Crystal record: VAl2F9 (Cmcm)

The starting structure is that of AlF3 (Cmcm), with the Al on one of its sites replaced by V.

VASP relaxed the atoms and the lattice in PBE+U, with PBE PAW potentials (F, Al, V_pv), a 520 eV cutoff, Gaussian smearing of 0.05 eV, U = 3.25 eV on V d and 4×4×3 k-points along the computed cell's own vectors. r2SCAN was run once at that geometry, with no U, from the same starting spins. The spins are collinear and spin–orbit coupling is left out, so no moment has an orbital part. An atom's moment is the part within a sphere round it, so the atoms' moments needn't add up to the cell's. In a test, such moments on V to Ni lay typically 0.2 to 0.4 μB from measured ordered moments. In a test, a search of spin orders like the one below ended with antiparallel spins for three in four known antiferromagnets, and with parallel ones for seven in eight ferromagnets.

Computing times, on virtual CPUs of a shared server
Method | k-points | Work | Runs | Total CPU time
PBE+U (VASP) | 4×4×3 | 1 cell of 24 atoms, relaxed | 11 | 4.9 h
r2SCAN (VASP) | 4×4×3 | 1 cell of 24 atoms, fixed geometry | 1 | 59 min
A total includes any relaxation, mostly from another method's geometry, and further runs for band edges, spin states, other properties or references, whose cells and meshes can differ.

The PBE+U formation energy is against the pure elements, each relaxed by the same method but with no U on V. It includes the fitted corrections of Wang et al. (2021) that the Materials Project uses: −0.462 eV for each F and −1.700 eV for each V. In a test on known compounds, such values lay typically 0.05 eV per atom from measured enthalpies, and over 0.18 in one case of ten. It doesn't show whether the crystal is stable against other compounds.

The crystal is orthorhombic (Cmcm). Its 24-atom cell in extended XYZ format, in Å:
24
Lattice="3.5539 -6.2949 0 3.5539 6.2949 0 0 0 7.3895" pbc="T T T"
F 1.773 -2.899 1.847
F 3.554 0.494 5.542
F 2.157 1.385 3.431
F 4.951 1.385 3.431
F 1.773 2.899 5.542
F 5.334 -2.899 1.847
F 2.157 -1.385 3.958
F 4.951 1.385 0.263
F 4.951 -1.385 7.126
F 3.554 -3.541 0.056
F 5.334 2.899 5.542
F 3.554 -3.541 3.638
F 3.554 3.541 3.751
F 4.951 -1.385 3.958
F 3.554 3.541 7.333
F 2.157 -1.385 7.126
F 3.554 -0.494 1.847
F 2.157 1.385 0.263
Al 1.777 3.147 3.695
Al 1.777 -3.147 0
Al 1.777 -3.147 3.695
Al 1.777 3.147 0
V 3.554 0 3.695
V 3.554 0 0

Spin moments in μB, in the same order of atoms:
PBE+U: 0.00 0.00 0.00 0.00 0.00 0.00 0.00 0.00 0.00 0.00 0.00 0.00 0.00 0.00 0.00 0.00 0.00 0.00 0.00 0.00 0.00 0.00 1.88 −1.88
r2SCAN: 0.00 0.00 0.01 0.01 0.00 0.00 0.01 −0.01 −0.01 0.00 0.00 0.00 0.00 0.01 0.00 −0.01 0.00 −0.01 0.00 0.00 0.00 0.00 1.84 −1.84

Property | Method and value
Net spin moment of the 24-atom cell | PBE+U gives 0.00 μB, r2SCAN gives 0.00 μB
Formation energy | PBE+U gives −3.654 eV/atom
Volume | PBE+U gives 13.78 Å³ per atom

In PBE+U the state given has antiparallel spins that cancel, and a gap at the computed k-points. Its spins started with sizes of 3 μB on V. The crystal was first relaxed from a start with parallel spins, and one other pattern of signs was then tried at that geometry. That lay 408 meV per atom of V below the first state, so it was relaxed in its turn and is the one given. The first had parallel spins, with a net moment of 4.00 μB for this cell. An order that wasn't tried may lie lower. The relaxation kept the symmetry of the atoms and their starting spins. Any distortions of under 0.02 Å were then averaged out.